Relaxed structures: Sr4Au3Bi

One point defect at a time was put into Sr4Au3Bi: Sr vacancy; Bi-on-Sr antisite; Au vacancy (8-fold site). The perfect cell has 32 atoms. Its lattice was held, and the atoms relaxed.

Sr4Au3Bi (I4/mmm), relaxed in r2SCAN:
{"group": "I4/mmm", "cell": {"a": 5.532, "c": 15.51}, "sites": [["Au", "2a", 0, 0, 0], ["Au", "4e", 0, 0, 0.2457], ["Bi", "2b", 0, 0, 0.5], ["Sr", "8g", 0, 0.5, 0.1289]]}

Sr4Au3Bi (I4/mmm), relaxed in PBEsol:
{"group": "I4/mmm", "cell": {"a": 5.442, "c": 15.357}, "sites": [["Au", "2a", 0, 0, 0], ["Au", "4e", 0, 0, 0.248], ["Bi", "2b", 0, 0, 0.5], ["Sr", "8g", 0, 0.5, 0.1292]]}

Sr4Au3Bi (I4/mmm), relaxed in r2SCAN+D4:
{"group": "I4/mmm", "cell": {"a": 5.508, "c": 15.448}, "sites": [["Au", "2a", 0, 0, 0], ["Au", "4e", 0, 0, 0.246], ["Bi", "2b", 0, 0, 0.5], ["Sr", "8g", 0, 0.5, 0.129]]}

A neutral Sr vacancy in Sr4Au3Bi (I4/mmm), 32-atom cell, relaxed in r2SCAN (doubtful: the result may have an error that comes from the set-up or the analysis):
31
Lattice="-5.5318 5.5318 0 -5.5318 -5.5318 0 0 5.5318 15.5099" pbc="T T T"
Au -5.473 0 0.264
Au -5.591 5.532 0.264
Sr -5.532 -2.766 2.006
Sr -8.298 0 2
Sr -5.532 2.766 2.006
Sr -2.766 0 2.053
Au -5.513 0 3.859
Au -2.766 2.703 3.949
Au -8.298 2.829 3.949
Au -5.551 5.532 3.859
Sr -8.298 0 5.716
Sr -5.532 -2.766 5.791
Sr -5.532 2.766 5.791
Sr -2.766 0 5.956
Au -8.298 2.631 7.421
Au -2.766 2.901 7.421
Bi -5.475 0 7.861
Bi -5.589 5.532 7.861
Sr -2.766 5.532 9.598
Sr -5.532 2.766 9.786
Sr -5.532 8.298 9.786
Au -8.298 2.338 11.699
Au -2.766 3.194 11.699
Au -5.937 0 11.753
Au -5.127 5.532 11.753
Sr -8.298 5.532 12.536
Sr -5.532 2.766 13.573
Sr -5.532 8.298 13.573
Sr -2.766 5.532 13.813
Bi -8.298 2.992 15.402
Bi -8.298 8.072 15.402

A neutral Sr vacancy in Sr4Au3Bi (I4/mmm), 32-atom cell, relaxed in PBEsol (doubtful: the result may have an error that comes from the set-up or the analysis):
31
Lattice="-5.4423 5.4423 0 -5.4423 -5.4423 0 0 5.4423 15.3567" pbc="T T T"
Au -10.811 0 0.148
Au -5.516 0 0.148
Sr -5.442 -2.721 1.974
Sr -2.721 0 1.969
Sr -5.442 2.721 1.974
Sr -8.163 0 2.085
Au -5.398 0 3.846
Au -5.486 5.442 3.846
Au -2.721 2.651 3.891
Au -8.163 2.791 3.891
Sr -5.442 -2.721 5.733
Sr -8.163 0 5.71
Sr -5.442 2.721 5.733
Sr -2.721 0 5.804
Au -8.163 2.634 7.392
Au -2.721 2.809 7.392
Bi -5.317 0 7.794
Bi -5.568 5.442 7.794
Sr -2.721 5.442 9.461
Sr -5.442 2.721 9.713
Sr -5.442 8.163 9.713
Au -5.895 0 11.624
Au -8.163 2.251 11.623
Au -2.721 3.191 11.623
Au -4.99 5.442 11.624
Sr -8.163 5.442 12.405
Sr -5.442 2.721 13.438
Sr -5.442 8.163 13.438
Sr -2.721 5.442 13.742
Bi -8.163 3.021 15.258
Bi -8.163 7.864 15.258

A neutral Bi-on-Sr antisite in Sr4Au3Bi (I4/mmm), 32-atom cell, relaxed in r2SCAN (doubtful: the result may have an error that comes from the set-up or the analysis):
32
Lattice="-5.5318 5.5318 0 -5.5318 -5.5318 0 0 5.5318 15.5099" pbc="T T T"
Au -5.529 0 0.081
Au -5.534 5.532 0.081
Sr -8.298 0 1.945
Sr -5.532 -2.766 1.964
Sr -5.532 2.766 1.964
Sr -2.766 0 2.069
Au -5.511 0 3.821
Au -5.553 5.532 3.821
Au -2.766 2.682 3.943
Au -8.298 2.85 3.943
Sr -8.298 0 5.615
Sr -5.532 -2.766 5.741
Sr -5.532 2.766 5.741
Sr -2.766 0 6.172
Au -8.298 2.552 7.422
Au -2.766 2.979 7.422
Bi -5.667 0 7.79
Bi -5.397 5.532 7.79
Sr -5.532 2.766 9.683
Sr -5.532 8.298 9.683
Sr -2.766 5.532 9.859
Bi -8.298 5.532 10.178
Au -8.298 2.742 11.511
Au -2.766 2.79 11.511
Au -5.452 0 11.736
Au -5.612 5.532 11.736
Sr -5.532 2.766 13.475
Sr -2.766 5.532 13.457
Sr -5.532 8.298 13.475
Sr -8.298 5.532 13.558
Bi -2.766 2.802 15.484
Bi -2.766 8.262 15.484

A neutral Bi-on-Sr antisite in Sr4Au3Bi (I4/mmm), 32-atom cell, relaxed in PBEsol (doubtful: the result may have an error that comes from the set-up or the analysis):
32
Lattice="-5.4423 5.4423 0 -5.4423 -5.4423 0 0 5.4423 15.3567" pbc="T T T"
Au -5.437 0 0.065
Au -5.448 5.442 0.065
Sr -5.442 -2.721 1.969
Sr -8.163 0 1.956
Sr -2.721 0 2.016
Sr -5.442 2.721 1.969
Au -5.439 0 3.828
Au -5.446 5.442 3.828
Au -2.721 2.681 3.874
Au -8.163 2.761 3.874
Sr -5.442 -2.721 5.696
Sr -8.163 0 5.661
Sr -5.442 2.721 5.696
Sr -2.721 0 5.856
Au -8.163 2.576 7.478
Au -2.721 2.866 7.478
Bi -5.406 0 7.762
Bi -5.478 5.442 7.762
Sr -5.442 2.721 9.634
Sr -5.442 8.163 9.634
Sr -2.721 5.442 9.692
Bi -8.163 5.442 9.938
Au -8.163 2.721 11.438
Au -2.721 2.722 11.438
Au -5.378 0 11.53
Au -5.507 5.442 11.53
Sr -5.442 2.721 13.348
Sr -2.721 5.442 13.299
Sr -5.442 8.163 13.348
Sr -8.163 5.442 13.37
Bi -2.721 2.747 15.336
Bi -2.721 8.138 15.336

A neutral Au vacancy (8-fold site) in Sr4Au3Bi (I4/mmm), 32-atom cell, relaxed in r2SCAN:
{"group": "I4mm", "cell": {"a": 7.823, "c": 31.02}, "sites": [["Au", "2a", 0, 0, 0.1276], ["Au", "2a", 0, 0, 0.2503], ["Au", "2a", 0, 0, 0.3718], ["Au", "2a", 0, 0, 0.6264], ["Au", "2a", 0, 0, 0.7597], ["Au", "4b", 0, 0.5, 0.1226], ["Au", "4b", 0, 0.5, 0.3774], ["Au", "4b", 0, 0.5, 0.4982], ["Bi", "2a", 0, 0, 0.5017], ["Bi", "2a", 0, 0, 0.9983], ["Bi", "4b", 0, 0.5, 0.2489], ["Sr", "8c", 0.2459, 0.2459, 0.4367], ["Sr", "8c", 0.2461, 0.2461, 0.3131], ["Sr", "8c", 0.2484, 0.2484, 0.0647], ["Sr", "8c", 0.2498, 0.2498, 0.6846]]}

A neutral Au vacancy (8-fold site) in Sr4Au3Bi (I4/mmm), 32-atom cell, relaxed in PBEsol:
{"group": "I4mm", "cell": {"a": 7.697, "c": 30.713}, "sites": [["Au", "2a", 0, 0, 0.1269], ["Au", "2a", 0, 0, 0.2507], ["Au", "2a", 0, 0, 0.3729], ["Au", "2a", 0, 0, 0.6249], ["Au", "2a", 0, 0, 0.7575], ["Au", "4b", 0, 0.5, 0.1241], ["Au", "4b", 0, 0.5, 0.3764], ["Au", "4b", 0, 0.5, 0.498], ["Bi", "2a", 0, 0, 0.502], ["Bi", "2a", 0, 0, 0.9987], ["Bi", "4b", 0, 0.5, 0.2489], ["Sr", "8c", 0.246, 0.246, 0.4365], ["Sr", "8c", 0.2462, 0.2462, 0.3133], ["Sr", "8c", 0.2484, 0.2484, 0.065], ["Sr", "8c", 0.2493, 0.2493, 0.6848]]}

A neutral Au vacancy (8-fold site) in Sr4Au3Bi (I4/mmm), 32-atom cell, relaxed in r2SCAN+D4:
{"group": "I4mm", "cell": {"a": 7.789, "c": 30.895}, "sites": [["Au", "2a", 0, 0, 0.1275], ["Au", "2a", 0, 0, 0.2498], ["Au", "2a", 0, 0, 0.372], ["Au", "2a", 0, 0, 0.6262], ["Au", "2a", 0, 0, 0.759], ["Au", "4b", 0, 0.5, 0.1228], ["Au", "4b", 0, 0.5, 0.3772], ["Au", "4b", 0, 0.5, 0.4987], ["Bi", "2a", 0, 0, 0.5016], ["Bi", "2a", 0, 0, 0.9983], ["Bi", "4b", 0, 0.5, 0.249], ["Sr", "8c", 0.2462, 0.2462, 0.4365], ["Sr", "8c", 0.2464, 0.2464, 0.3132], ["Sr", "8c", 0.2484, 0.2484, 0.0647], ["Sr", "8c", 0.2496, 0.2496, 0.6847]]}
